Relaxed structures: MgZnO2

One point defect at a time was put into MgZnO2: Mg vacancy; Zn vacancy. The perfect cell has 36 atoms. Its lattice was held, and the atoms relaxed.

A neutral Zn vacancy in MgZnO2 (P3m1), 36-atom cell, spin-polarized, relaxed in PBEsol (VASP):
{"group": "R3m", "cell": {"a": 9.802, "c": 15.389}, "sites": [["Mg", "9b", 0.1092, 0.5546, 0.7259], ["Mg", "9b", 0.1106, 0.2213, 0.3905], ["Mg", "9b", 0.1107, 0.2213, 0.7258], ["O", "3a", 0, 0, 0.0727], ["O", "3a", 0, 0, 0.4278], ["O", "3a", 0, 0, 0.7634], ["O", "9b", 0.0862, 0.5431, 0.9306], ["O", "9b", 0.1076, 0.5538, 0.5945], ["O", "9b", 0.111, 0.5555, 0.2618], ["O", "18c", 0.0012, 0.3336, 0.4272], ["Zn", "3a", 0, 0, 0.556], ["Zn", "3a", 0, 0, 0.8949], ["Zn", "18c", 0.0007, 0.3338, 0.8884]]}
